Computed properties of Pd2AlIn3 (Pn-3m)

Pd2AlIn3 was derived from PdAl2 (Fm-3m) by replacing 75% of the Al by In in an ordered pattern.

How was it computed?
The geometry is from r2SCAN (VASP, 450 eV cutoff) under symmetry constraints. Values from PBEsol (VASP) follow a separate relaxation.

Computing times, on virtual CPUs of a shared AMD EPYC server
Method | k-points | One run
r2SCAN (VASP) | 6×6×6 | 5.6 min on 2 CPUs
PBEsol (VASP) | 6×6×6 | 3.7 min on 1 CPU
TPSS (VASP) | 6×6×6 | 5.2 min on 2 CPUs
One run is the wall time to compute the 12-atom cell from scratch, at fixed geometry with those k-points, plus any analysis of its bands, orbitals and charges, which differs between methods.

r2SCAN: This metal's shear constants change too much with the k-mesh or smearing to give. The thermal expansion is from quasi-harmonic theory to first order, for the perfect crystal. Against 74 measured crystals, r2SCAN's mean coefficient was typically 10% off, and one time in ten 30% or more. PBEsol's was no worse, at 9% and 21%. The phonons were computed in supercells, with k-meshes of their own and a smearing of 0.3 eV. The learned potential's expansion is only a rough guide: typically 10% off PBEsol's, and at times a third or more. A metal's electrons add a small part, which the learned potential leaves out. The heat capacity is that of harmonic phonons and any free electrons at the static lattice, with the work of expansion. Against 65 measured crystals, the heat capacity in r2SCAN or PBEsol was typically 1.5% off, and one time in ten 5% or more.

Where are the atoms?
Cubic, Pn-3m (No. 224, origin choice 1), with a = 6.296 Å
In 6d (0, 0, 1/2)
Al 2a (0, 0, 0)
Pd 4b (1/4, 1/4, 1/4)

What does the calculation predict?
Property | Method and value
Formation energy (eV/atom) | r2SCAN gives −0.460, PBEsol gives −0.409
Volume per atom (Å³) | r2SCAN gives 20.80, PBEsol gives 20.43
Mean linear thermal expansion coefficient at 300 K (10⁻⁶/K) | r2SCAN gives 13.6, PBEsol gives 13.3
Heat capacity at constant pressure at 300 K (J/(K·mol of atoms)) | r2SCAN gives 24.9, PBEsol gives 24.9

It has no band gap in r2SCAN, and the states at the Fermi level are mainly In p, Pd d and Pd p.

What is known of its stability?
At 0 K, r2SCAN finds no imaginary vibration at the zone centre. Its r2SCAN energy of mixing from PdAl2 and PdIn2 in the Fm-3m structure is +55 meV/atom.